Relaxed structures: Zr2VS4Te2

In a sheet of Zr2VS4Te2, one Te atom in 6 (next to 2 V and 1 Zr) was replaced by P, Cl or Bi. All runs used one cell of 27 atoms, in which the atoms and the in-plane lattice relaxed.

A sheet of Zr2VS4Te2, spin-polarized, relaxed in r2SCAN:
27
Lattice="-10.7937 0 0 5.3968 -9.666 0 0 0 16.834" pbc="T T F"
Te -5.397 -5.472 6.44
Te -1.799 -5.472 6.44
Te 1.799 -5.472 6.44
S -3.598 -8.552 6.958
S 0 -8.552 6.958
S 3.598 -8.552 6.958
S -7.196 -2.069 7.022
S -3.598 -2.069 7.022
S 0 -2.069 7.022
Zr -5.397 -9.535 8.352
Zr -1.799 -9.535 8.352
Zr 1.799 -9.535 8.352
V -3.598 -6.521 8.39
V 0 -6.521 8.39
V 3.598 -6.521 8.39
Zr -5.397 -3.297 8.371
Zr -1.799 -3.297 8.371
Zr 1.799 -3.297 8.371
S -5.397 -7.348 9.678
S -1.799 -7.348 9.678
S 1.799 -7.348 9.678
S -7.196 -4.463 9.7
S -3.598 -4.463 9.7
S 0 -4.463 9.7
Te -8.995 -1.074 10.375
Te -5.397 -1.074 10.375
Te -1.799 -1.074 10.375

A sheet of Zr2VS4Te2, spin-polarized, relaxed in PBEsol:
27
Lattice="-10.6383 0 0 5.3191 -9.3211 0 0 0 16.834" pbc="T T F"
Te -5.319 -5.32 6.471
Te -1.773 -5.32 6.471
Te 1.773 -5.32 6.471
S -3.546 -8.212 6.944
S 0 -8.212 6.944
S 3.546 -8.212 6.944
S -7.092 -2.009 6.975
S -3.546 -2.009 6.975
S 0 -2.009 6.975
Zr -5.319 -9.206 8.359
Zr -1.773 -9.206 8.359
Zr 1.773 -9.206 8.359
V -3.546 -6.275 8.37
V 0 -6.275 8.37
V 3.546 -6.275 8.37
Zr -5.319 -3.2 8.362
Zr -1.773 -3.2 8.362
Zr 1.773 -3.2 8.362
S -5.319 -7.044 9.689
S -1.773 -7.044 9.689
S 1.773 -7.044 9.689
S -7.092 -4.303 9.747
S -3.546 -4.303 9.747
S 0 -4.303 9.747
Te -8.865 -1.036 10.37
Te -5.319 -1.036 10.37
Te -1.773 -1.036 10.37

P substituting for Te (next to 2 V and 1 Zr) in a sheet of Zr2VS4Te2, 1 in 6, spin-polarized, relaxed in r2SCAN:
27
Lattice="-10.9055 0 0 5.4527 -9.5248 0 0 0 16.834" pbc="T T F"
Te -1.883 -5.467 6.5
Te 1.883 -5.467 6.5
P -5.453 -5.428 6.812
S -3.665 -8.402 6.986
S 0 -8.387 7.003
S 3.665 -8.402 6.986
S 0 -2.063 6.969
S -7.265 -2.014 6.974
S -3.641 -2.014 6.974
Zr -5.453 -3.262 8.247
V -7.009 -6.283 8.299
V -3.896 -6.283 8.299
Zr -1.828 -3.291 8.289
Zr 1.828 -3.291 8.289
Zr -5.453 -9.444 8.354
Zr -1.842 -9.374 8.383
Zr 1.842 -9.374 8.383
V 0 -6.471 8.477
S -5.453 -7.267 9.727
S -1.82 -7.195 9.669
S 1.82 -7.195 9.669
S -7.256 -4.395 9.683
S -3.65 -4.395 9.683
S 0 -4.371 9.659
Te -5.453 -1.143 10.339
Te -9.08 -1.098 10.354
Te -1.826 -1.098 10.354

P substituting for Te (next to 2 V and 1 Zr) in a sheet of Zr2VS4Te2, 1 in 6, spin-polarized, relaxed in PBEsol:
27
Lattice="-10.6382 0 0 5.3191 -9.2503 0 0 0 16.834" pbc="T T F"
Te -1.807 -5.319 6.482
Te 1.807 -5.319 6.482
P -5.319 -5.286 6.795
S -7.087 -1.966 6.925
S -3.552 -1.966 6.925
S -3.568 -8.131 6.96
S 0 -8.12 6.975
S 3.568 -8.131 6.96
S 0 -1.98 6.953
V -6.847 -6.138 8.297
V -3.791 -6.138 8.297
Zr -5.319 -3.179 8.257
Zr -1.791 -3.217 8.287
Zr 1.791 -3.217 8.287
Zr -5.319 -9.158 8.382
Zr -1.792 -9.129 8.373
Zr 1.792 -9.129 8.373
V 0 -6.287 8.483
S -1.802 -6.957 9.663
S 1.802 -6.957 9.663
S -7.077 -4.269 9.731
S -3.561 -4.269 9.731
S 0 -4.248 9.712
S -5.319 -7.008 9.777
Te -8.854 -1.058 10.37
Te -5.319 -1.12 10.35
Te -1.784 -1.058 10.37

Cl substituting for Te (next to 2 V and 1 Zr) in a sheet of Zr2VS4Te2, 1 in 6, spin-polarized, relaxed in r2SCAN:
27
Lattice="-10.9263 0 0 5.4631 -9.5882 0 0 0 16.834" pbc="T T F"
Te -1.838 -5.462 6.475
Te 1.838 -5.462 6.475
S -3.608 -8.468 6.926
S 0 -8.496 6.938
S 3.608 -8.468 6.926
Cl -5.463 -5.373 6.882
S -7.255 -2.093 7.009
S -3.671 -2.093 7.009
S 0 -2.062 6.992
Zr -1.818 -9.455 8.332
Zr 1.818 -9.455 8.332
Zr -5.463 -9.413 8.299
V -3.495 -6.471 8.375
V 3.495 -6.471 8.375
V 0 -6.439 8.365
Zr -5.463 -3.257 8.388
Zr -1.819 -3.257 8.361
Zr 1.819 -3.257 8.361
S -5.463 -7.227 9.55
S -1.79 -7.331 9.718
S 1.79 -7.331 9.718
S -7.32 -4.435 9.689
S -3.607 -4.435 9.689
S 0 -4.417 9.683
Te -5.463 -1.109 10.344
Te -9.129 -1.043 10.326
Te -1.798 -1.043 10.326

Cl substituting for Te (next to 2 V and 1 Zr) in a sheet of Zr2VS4Te2, 1 in 6, spin-polarized, relaxed in PBEsol:
27
Lattice="-10.6455 0 0 5.3228 -9.3131 0 0 0 16.834" pbc="T T F"
Te -1.784 -5.332 6.452
Te 1.784 -5.332 6.452
S -3.497 -8.168 6.93
S 0 -8.224 6.926
S 3.497 -8.168 6.93
Cl -5.323 -5.269 6.861
S -7.078 -2.011 6.952
S -3.567 -2.011 6.952
S 0 -1.98 6.956
Zr -5.323 -9.121 8.316
V 0 -6.291 8.331
Zr -5.323 -3.205 8.316
Zr -1.759 -3.208 8.331
Zr 1.759 -3.208 8.331
Zr -1.769 -9.216 8.35
Zr 1.769 -9.216 8.35
V -3.361 -6.3 8.412
V 3.361 -6.3 8.412
S -5.323 -6.97 9.595
S -7.117 -4.288 9.721
S -3.529 -4.288 9.721
S 0 -4.292 9.725
S -1.73 -7.075 9.758
S 1.73 -7.075 9.758
Te -8.898 -1.028 10.338
Te -1.748 -1.028 10.338
Te -5.323 -1.095 10.351

Bi substituting for Te (next to 2 V and 1 Zr) in a sheet of Zr2VS4Te2, 1 in 6, spin-polarized, relaxed in r2SCAN:
27
Lattice="-10.8024 0 0 5.4012 -9.666 0 0 0 16.834" pbc="T T F"
Bi -5.401 -5.402 6.26
Te -2.108 -5.467 6.384
Te 2.108 -5.467 6.384
S -3.61 -8.56 6.947
S 3.61 -8.56 6.947
S 0 -8.539 6.914
S 0 -2.1 6.983
S -7.101 -2.095 7.074
S -3.701 -2.095 7.074
Zr -5.401 -9.556 8.337
Zr -1.824 -9.511 8.338
Zr 1.824 -9.511 8.338
V 0 -6.545 8.295
Zr -1.823 -3.31 8.314
Zr 1.823 -3.31 8.314
V -3.57 -6.534 8.49
V 3.57 -6.534 8.49
Zr -5.401 -3.182 8.659
S 0 -4.491 9.583
S -5.401 -7.375 9.685
S -1.74 -7.371 9.693
S 1.74 -7.371 9.693
S -7.247 -4.471 9.767
S -3.556 -4.471 9.767
Te -9.011 -1.095 10.339
Te -1.792 -1.095 10.339
Te -5.401 -0.974 10.453

Bi substituting for Te (next to 2 V and 1 Zr) in a sheet of Zr2VS4Te2, 1 in 6, spin-polarized, relaxed in PBEsol:
27
Lattice="-10.4426 0 0 5.2213 -9.3109 0 0 0 16.834" pbc="T T F"
Bi -5.221 -5.32 6.332
Te -1.854 -5.291 6.411
Te 1.854 -5.291 6.411
S -3.528 -8.174 6.927
S 0 -8.198 6.857
S 3.528 -8.174 6.927
S -6.912 -2.043 6.982
S -3.53 -2.043 6.982
S 0 -2 6.96
Zr -1.753 -9.16 8.318
Zr 1.753 -9.16 8.318
V 0 -6.273 8.267
Zr -5.221 -9.233 8.391
V -3.455 -6.273 8.439
V 3.455 -6.273 8.439
Zr -1.742 -3.213 8.353
Zr 1.742 -3.213 8.353
Zr -5.221 -3.107 8.528
S -1.696 -7.065 9.703
S 1.696 -7.065 9.703
S -5.221 -7.027 9.716
S 0 -4.347 9.726
S -6.992 -4.326 9.812
S -3.451 -4.326 9.812
Te -8.683 -1.054 10.388
Te -1.76 -1.054 10.388
Te -5.221 -0.96 10.421
